Magnetic moments of Eu3Hf2S7 (Cccm)

The starting structure is that of Ba3Zr2S7 (Cccm), with Ba replaced by Eu, and Zr replaced by Hf.

VASP relaxed the atoms and the lattice in PBE+U, with PBE PAW potentials (S, Eu, Hf_pv), a 520 eV cutoff, Gaussian smearing of 0.05 eV, U = 6 eV on Eu f and 4×4×3 k-points along the computed cell's own vectors. The spins are collinear and spin–orbit coupling is left out, so no moment has an orbital part. An atom's moment is the part within a sphere round it, so the atoms' moments needn't add up to the cell's. In a test, a search of spin orders like the one below ended with antiparallel spins for three in four known antiferromagnets, and with parallel ones for seven in eight ferromagnets.

Computing times, on virtual CPUs of a shared Intel Xeon server
Method | k-points | Work | Runs | Total CPU time
PBE+U (VASP) | 4×4×3 | 1 cell of 24 atoms, relaxed | 5 | 28 h
A total includes any relaxation, mostly from another method's geometry, and further runs for band edges, spin states, other properties or references, whose cells and meshes can differ.

A machine-learned potential finds that the relaxed structure, once disturbed, distorts and gains about 89 meV per atom or more. The PBE+U formation energy is against the pure elements, each relaxed by the same method. It includes the fitted corrections of Wang et al. (2021) that the Materials Project uses: −0.503 eV for each S. In a test on known compounds, such values lay typically 0.05 eV per atom from measured enthalpies, and over 0.18 in one case of ten. It doesn't show whether the crystal is stable against other compounds.

Property | Method and value
Net spin moment of the 24-atom cell | PBE+U gives 42.00 μB
Formation energy | PBE+U gives −2.046 eV/atom
Volume | PBE+U gives 25.22 Å³ per atom

In PBE+U the state given has parallel spins, and a gap at the computed k-points. Its spins started with sizes of 7 μB on Eu. The crystal was first relaxed from a start with parallel spins, and two other patterns of signs were then tried at that geometry. The first state is the one given. The nearest other had antiparallel spins that don't cancel, with a net moment of 28.00 μB for this cell, and lay within 1 meV per atom of Eu of it, above or below. So small a difference leaves the true order open. The relaxation kept the symmetry of the atoms and their starting spins. Any distortions of under 0.02 Å were then averaged out.

The crystal is orthorhombic (Cccm). Its 24-atom cell in fractional coordinates:
a, b, c = 12.802, 12.802, 6.959 Å; α, β, γ = 90°, 90°, 147.94°
S 0.6454 0.3546 0.25
S 0.6454 0.3546 0.75
S 0.5 0 0.5
S 0.1572 0.8428 0.25
S 0.7414 0.8352 0.5
S 0.3546 0.6454 0.75
S 0.8428 0.1572 0.75
S 0.1648 0.2586 0
S 0 0.5 0
S 0.3546 0.6454 0.25
S 0.2586 0.1648 0.5
S 0.1572 0.8428 0.75
S 0.8428 0.1572 0.25
S 0.8352 0.7414 0
Eu 0.8565 0.7154 0.5
Eu 0.1435 0.2846 0.5
Eu 0.2846 0.1435 0
Eu 0.7154 0.8565 0
Eu 0.5 0 0
Eu 0 0.5 0.5
Hf 0.6026 0.8956 0.5
Hf 0.8956 0.6026 0
Hf 0.3974 0.1044 0.5
Hf 0.1044 0.3974 0

Spin moments in μB, in the same order of atoms:
PBE+U: −0.01 −0.01 −0.02 −0.02 −0.03 −0.01 −0.02 −0.03 −0.02 −0.01 −0.03 −0.02 −0.02 −0.03 6.73 6.73 6.73 6.73 6.74 6.74 0.00 0.00 0.00 0.00